Relaxed structures: V2Ru5Ir

One point defect at a time was put into V2Ru5Ir: Ru-on-V antisite (site 2 of 2); Ir vacancy. The perfect cell has 32 atoms. Its lattice was held, and the atoms relaxed.

V2Ru5Ir (Amm2), relaxed in PBEsol:
{"group": "Amm2", "cell": {"a": 4.232, "b": 5.386, "c": 9.335}, "sites": [["Ir", "2b", 0.5, 0, 0.8339], ["Ru", "2a", 0, 0, 0.4959], ["Ru", "4d", 0, 0.244, 0.2481], ["Ru", "4e", 0.5, 0.2452, 0.0824], ["V", "2a", 0, 0, 0], ["V", "2b", 0.5, 0, 0.3321]]}

V2Ru5Ir (Amm2), relaxed in r2SCAN+SOC:
{"group": "Amm2", "cell": {"a": 4.24, "b": 5.42, "c": 9.391}, "sites": [["Ir", "2b", 0.5, 0, 0.8342], ["Ru", "2a", 0, 0, 0.4952], ["Ru", "4d", 0, 0.2435, 0.2479], ["Ru", "4e", 0.5, 0.2445, 0.0822], ["V", "2a", 0, 0, 0.0019], ["V", "2b", 0.5, 0, 0.3315]]}

A neutral Ru-on-V antisite (site 2 of 2) in V2Ru5Ir (Amm2), 32-atom cell, relaxed in r2SCAN:
{"group": "Cmm2", "cell": {"a": 8.482, "b": 10.834, "c": 9.392}, "sites": [["Ir", "2a", 0, 0, 0.8349], ["Ir", "2b", 0, 0.5, 0.8338], ["Ir", "4e", 0, 0.2505, 0.3334], ["Ru", "2b", 0, 0.5, 0.3315], ["Ru", "4c", 0.25, 0.25, 0.9959], ["Ru", "4d", 0.2485, 0, 0.4961], ["Ru", "4e", 0, 0.1219, 0.0821], ["Ru", "4e", 0, 0.1286, 0.5829], ["Ru", "4e", 0, 0.3726, 0.5827], ["Ru", "4e", 0, 0.377, 0.0825], ["Ru", "8f", 0.2484, 0.122, 0.2484], ["Ru", "8f", 0.2495, 0.1282, 0.7472], ["V", "2a", 0, 0, 0.3309], ["V", "4c", 0.25, 0.25, 0.4994], ["V", "4d", 0.2459, 0.5, 0.0009], ["V", "4e", 0, 0.2501, 0.8333]]}

A neutral Ru-on-V antisite (site 2 of 2) in V2Ru5Ir (Amm2), 32-atom cell, relaxed in PBEsol:
{"group": "Cmm2", "cell": {"a": 8.465, "b": 10.772, "c": 9.335}, "sites": [["Ir", "2a", 0, 0, 0.8344], ["Ir", "2b", 0, 0.5, 0.8338], ["Ir", "4e", 0, 0.2502, 0.3332], ["Ru", "2b", 0, 0.5, 0.3316], ["Ru", "4c", 0.25, 0.25, 0.9964], ["Ru", "4d", 0.2487, 0, 0.4967], ["Ru", "4e", 0, 0.1225, 0.0821], ["Ru", "4e", 0, 0.1281, 0.5827], ["Ru", "4e", 0, 0.3728, 0.5826], ["Ru", "4e", 0, 0.3768, 0.0823], ["Ru", "8f", 0.2487, 0.1224, 0.2485], ["Ru", "8f", 0.2497, 0.1278, 0.7476], ["V", "2a", 0, 0, 0.3314], ["V", "4c", 0.25, 0.25, 0.4993], ["V", "4d", 0.2475, 0.5, 0.9999], ["V", "4e", 0, 0.2497, 0.833]]}

A neutral Ru-on-V antisite (site 2 of 2) in V2Ru5Ir (Amm2), 32-atom cell, relaxed in r2SCAN+SOC:
{"group": "Cmm2", "cell": {"a": 8.479, "b": 10.841, "c": 9.391}, "sites": [["Ir", "2a", 0, 0, 0.8348], ["Ir", "2b", 0, 0.5, 0.8334], ["Ir", "4e", 0, 0.2506, 0.3333], ["Ru", "2b", 0, 0.5, 0.3315], ["Ru", "4c", 0.25, 0.25, 0.9959], ["Ru", "4d", 0.2485, 0, 0.4963], ["Ru", "4e", 0, 0.1219, 0.0817], ["Ru", "4e", 0, 0.1286, 0.5826], ["Ru", "4e", 0, 0.3726, 0.5825], ["Ru", "4e", 0, 0.3768, 0.0822], ["Ru", "8f", 0.2482, 0.122, 0.2486], ["Ru", "8f", 0.2494, 0.1283, 0.7474], ["V", "2a", 0, 0, 0.3307], ["V", "4c", 0.25, 0.25, 0.4996], ["V", "4d", 0.2451, 0.5, 0.0015], ["V", "4e", 0, 0.2502, 0.8335]]}

A neutral Ir vacancy in V2Ru5Ir (Amm2), 32-atom cell, relaxed in r2SCAN:
{"group": "Cmm2", "cell": {"a": 8.482, "b": 10.834, "c": 9.392}, "sites": [["Ir", "2a", 0, 0, 0.834], ["Ir", "4e", 0, 0.2511, 0.3342], ["Ru", "4c", 0.25, 0.25, 0.9957], ["Ru", "4d", 0.2487, 0, 0.4966], ["Ru", "4e", 0, 0.1229, 0.084], ["Ru", "4e", 0, 0.1275, 0.5868], ["Ru", "4e", 0, 0.373, 0.584], ["Ru", "4e", 0, 0.3815, 0.0759], ["Ru", "8f", 0.2404, 0.3766, 0.7531], ["Ru", "8f", 0.2484, 0.3784, 0.2482], ["V", "2a", 0, 0, 0.3335], ["V", "2b", 0, 0.5, 0.3259], ["V", "4c", 0.25, 0.25, 0.4974], ["V", "4d", 0.2382, 0, 0.0018], ["V", "4e", 0, 0.2407, 0.8233]]}

A neutral Ir vacancy in V2Ru5Ir (Amm2), 32-atom cell, relaxed in PBEsol:
{"group": "Cmm2", "cell": {"a": 8.465, "b": 10.772, "c": 9.335}, "sites": [["Ir", "2a", 0, 0, 0.8339], ["Ir", "4e", 0, 0.2513, 0.3339], ["Ru", "4c", 0.25, 0.25, 0.9958], ["Ru", "4d", 0.2487, 0, 0.4967], ["Ru", "4e", 0, 0.1227, 0.0837], ["Ru", "4e", 0, 0.1273, 0.5863], ["Ru", "4e", 0, 0.3735, 0.5844], ["Ru", "4e", 0, 0.3808, 0.0768], ["Ru", "8f", 0.2417, 0.3764, 0.7519], ["Ru", "8f", 0.2489, 0.3781, 0.2481], ["V", "2a", 0, 0, 0.3339], ["V", "2b", 0, 0.5, 0.327], ["V", "4c", 0.25, 0.25, 0.4978], ["V", "4d", 0.2413, 0, 0.0004], ["V", "4e", 0, 0.2422, 0.8258]]}

A neutral Ir vacancy in V2Ru5Ir (Amm2), 32-atom cell, relaxed in r2SCAN+SOC:
{"group": "Cmm2", "cell": {"a": 8.479, "b": 10.841, "c": 9.391}, "sites": [["Ir", "2a", 0, 0, 0.8339], ["Ir", "4e", 0, 0.251, 0.334], ["Ru", "4c", 0.25, 0.25, 0.9958], ["Ru", "4d", 0.2484, 0, 0.4968], ["Ru", "4e", 0, 0.1229, 0.0839], ["Ru", "4e", 0, 0.1275, 0.5868], ["Ru", "4e", 0, 0.373, 0.5834], ["Ru", "4e", 0, 0.3816, 0.0756], ["Ru", "8f", 0.24, 0.3768, 0.7533], ["Ru", "8f", 0.2484, 0.3783, 0.2484], ["V", "2a", 0, 0, 0.3334], ["V", "2b", 0, 0.5, 0.3264], ["V", "4c", 0.25, 0.25, 0.4974], ["V", "4d", 0.2382, 0, 0.0017], ["V", "4e", 0, 0.2408, 0.8235]]}
